Relaxed structures: Cr3WMo2C6

The amount of Mn in Cr3WMo2C6 was varied, by putting it in place of one Cr atom (site 2 of 3) in cells of 48 and 24 atoms. In each cell the atoms and the lattice relaxed.

Cr3WMo2C6 (P3m1), relaxed in PBEsol:
{"group": "P3m1", "cell": {"a": 2.809, "c": 16.171}, "sites": [["C", "1b", "1/3", "2/3", 0.0713], ["C", "1b", "1/3", "2/3", 0.2479], ["C", "1b", "1/3", "2/3", 0.4257], ["C", "1b", "1/3", "2/3", 0.5813], ["C", "1b", "1/3", "2/3", 0.7587], ["C", "1b", "1/3", "2/3", 0.915], ["Cr", "1a", 0, 0, 0.5036], ["Cr", "1a", 0, 0, 0.8364], ["Cr", "1a", 0, 0, 0.9936], ["Mo", "1a", 0, 0, 0.1598], ["Mo", "1a", 0, 0, 0.67], ["W", "1a", 0, 0, 0.3366]]}

Cr3WMo2C6 (P3m1), relaxed in HSE06:
{"group": "P3m1", "cell": {"a": 2.802, "c": 16.13}, "sites": [["C", "1b", "1/3", "2/3", 0.0704], ["C", "1b", "1/3", "2/3", 0.2477], ["C", "1b", "1/3", "2/3", 0.4265], ["C", "1b", "1/3", "2/3", 0.5809], ["C", "1b", "1/3", "2/3", 0.7594], ["C", "1b", "1/3", "2/3", 0.915], ["Cr", "1a", 0, 0, 0.5037], ["Cr", "1a", 0, 0, 0.8365], ["Cr", "1a", 0, 0, 0.9934], ["Mo", "1a", 0, 0, 0.1597], ["Mo", "1a", 0, 0, 0.6702], ["W", "1a", 0, 0, 0.3367]]}

Mn substituting for Cr (site 2 of 3) in Cr3WMo2C6 (P3m1), 8.33% Mn, relaxed in r2SCAN:
{"group": "P3m1", "cell": {"a": 5.652, "c": 16.21}, "sites": [["C", "1c", "2/3", "1/3", 0.0716], ["C", "1c", "2/3", "1/3", 0.2484], ["C", "1c", "2/3", "1/3", 0.4258], ["C", "1c", "2/3", "1/3", 0.5809], ["C", "1c", "2/3", "1/3", 0.7584], ["C", "1c", "2/3", "1/3", 0.9149], ["C", "3d", 0.1665, 0.3329, 0.7582], ["C", "3d", 0.1665, 0.333, 0.2486], ["C", "3d", 0.1666, 0.3333, 0.0715], ["C", "3d", 0.1666, 0.3333, 0.9149], ["C", "3d", 0.1667, 0.3334, 0.5802], ["C", "3d", 0.1667, 0.3335, 0.4264], ["Cr", "1a", 0, 0, 0.8364], ["Cr", "1a", 0, 0, 0.9936], ["Cr", "3d", 0.0012, 0.5006, 0.5035], ["Cr", "3d", 0.5, 0, 0.9937], ["Cr", "3d", 0.5, 0.0001, 0.8364], ["Mn", "1a", 0, 0, 0.5034], ["Mo", "1a", 0, 0, 0.16], ["Mo", "1a", 0, 0, 0.6697], ["Mo", "3d", 0, 0.5, 0.16], ["Mo", "3d", 0.5003, 0.0007, 0.6699], ["W", "1a", 0, 0, 0.3369], ["W", "3d", 0.5003, 0.0006, 0.3367]]}

Mn substituting for Cr (site 2 of 3) in Cr3WMo2C6 (P3m1), 8.33% Mn, relaxed in PBEsol:
{"group": "P3m1", "cell": {"a": 5.615, "c": 16.16}, "sites": [["C", "1c", "2/3", "1/3", 0.0716], ["C", "1c", "2/3", "1/3", 0.2481], ["C", "1c", "2/3", "1/3", 0.426], ["C", "1c", "2/3", "1/3", 0.581], ["C", "1c", "2/3", "1/3", 0.7584], ["C", "1c", "2/3", "1/3", 0.9149], ["C", "3d", 0.1665, 0.333, 0.7582], ["C", "3d", 0.1665, 0.333, 0.2483], ["C", "3d", 0.1666, 0.3331, 0.5805], ["C", "3d", 0.1666, 0.3332, 0.4265], ["C", "3d", 0.1667, 0.3333, 0.0715], ["C", "3d", 0.1667, 0.3333, 0.9149], ["Cr", "1a", 0, 0, 0.8363], ["Cr", "1a", 0, 0, 0.9936], ["Cr", "3d", 0, 0.5, 0.9936], ["Cr", "3d", 0.0008, 0.5004, 0.5036], ["Cr", "3d", 0.5, 0.0001, 0.8364], ["Mn", "1a", 0, 0, 0.5035], ["Mo", "1a", 0, 0, 0.1599], ["Mo", "1a", 0, 0, 0.6699], ["Mo", "3d", 0, 0.5, 0.1599], ["Mo", "3d", 0.5003, 0.0006, 0.6699], ["W", "1a", 0, 0, 0.3368], ["W", "3d", 0.5003, 0.0006, 0.3368]]}

Mn substituting for Cr (site 2 of 3) in Cr3WMo2C6 (P3m1), 8.33% Mn, relaxed in HSE06:
{"group": "P3m1", "cell": {"a": 5.599, "c": 16.122}, "sites": [["C", "1c", "2/3", "1/3", 0.0708], ["C", "1c", "2/3", "1/3", 0.2481], ["C", "1c", "2/3", "1/3", 0.4269], ["C", "1c", "2/3", "1/3", 0.5805], ["C", "1c", "2/3", "1/3", 0.7588], ["C", "1c", "2/3", "1/3", 0.9147], ["C", "3d", 0.1664, 0.3328, 0.7587], ["C", "3d", 0.1665, 0.3329, 0.2482], ["C", "3d", 0.1667, 0.3333, 0.9147], ["C", "3d", 0.1667, 0.3333, 0.0707], ["C", "3d", 0.1668, 0.3335, 0.5797], ["C", "3d", 0.1668, 0.3336, 0.4276], ["Cr", "1a", 0, 0, 0.8365], ["Cr", "1a", 0, 0, 0.9935], ["Cr", "3d", 0, 0.5, 0.9935], ["Cr", "3d", 0.0014, 0.5007, 0.5037], ["Cr", "3d", 0.5, 0.0001, 0.8365], ["Mn", "1a", 0, 0, 0.5036], ["Mo", "1a", 0, 0, 0.1598], ["Mo", "1a", 0, 0, 0.6699], ["Mo", "3d", 0, 0.5, 0.1598], ["Mo", "3d", 0.5003, 0.0007, 0.6702], ["W", "1a", 0, 0, 0.337], ["W", "3d", 0.5003, 0.0006, 0.3368]]}

Mn substituting for Cr (site 2 of 3) in Cr3WMo2C6 (P3m1), 16.7% Mn, relaxed in r2SCAN:
24
Lattice="2.8264 0 0 -1.4132 2.4477 0 0 0 32.3729" pbc="T T T"
C 0 1.632 1.187
Mo 0 0 2.608
C 0 1.632 4.055
W 0 0 5.474
C 0 1.632 6.925
Mn 0 0 8.148
C 0 1.632 9.368
Mo 0 0 10.819
C 0 1.632 12.237
Cr 0 0 13.52
C 0 1.632 14.782
Cr 0 0 16.07
C 0 1.632 17.324
Mo 0 0 18.766
C 0 1.632 20.193
W 0 0 21.631
C 0 1.632 23.07
Cr 0 0 24.337
C 0 1.632 25.598
Mo 0 0 27.037
C 0 1.632 28.479
Cr 0 0 29.735
C 0 1.632 31.017
Cr 0 0 32.283

Mn substituting for Cr (site 2 of 3) in Cr3WMo2C6 (P3m1), 16.7% Mn, relaxed in PBEsol:
24
Lattice="2.808 0 0 -1.404 2.4318 0 0 0 32.2728" pbc="T T T"
C 0 1.621 1.18
Mo 0 0 2.599
C 0 1.621 4.036
W 0 0 5.457
C 0 1.621 6.905
Mn 0 0 8.124
C 0 1.621 9.343
Mo 0 0 10.786
C 0 1.621 12.202
Cr 0 0 13.477
C 0 1.621 14.738
Cr 0 0 16.019
C 0 1.621 17.27
Mo 0 0 18.706
C 0 1.621 20.127
W 0 0 21.564
C 0 1.621 23.003
Cr 0 0 24.264
C 0 1.621 25.52
Mo 0 0 26.954
C 0 1.621 28.39
Cr 0 0 29.643
C 0 1.621 30.919
Cr 0 0 32.183

Mn substituting for Cr (site 2 of 3) in Cr3WMo2C6 (P3m1), 16.7% Mn, relaxed in HSE06:
24
Lattice="2.7993 0 0 -1.3997 2.4243 0 0 0 32.2117" pbc="T T T"
C 0 1.616 1.17
Mo 0 0 2.585
C 0 1.616 4.027
W 0 0 5.44
C 0 1.616 6.909
Mn 0 0 8.11
C 0 1.616 9.316
Mo 0 0 10.774
C 0 1.616 12.181
Cr 0 0 13.458
C 0 1.616 14.702
Cr 0 0 15.991
C 0 1.616 17.225
Mo 0 0 18.671
C 0 1.616 20.086
W 0 0 21.526
C 0 1.616 22.972
Cr 0 0 24.22
C 0 1.616 25.465
Mo 0 0 26.904
C 0 1.616 28.347
Cr 0 0 29.586
C 0 1.616 30.863
Cr 0 0 32.116
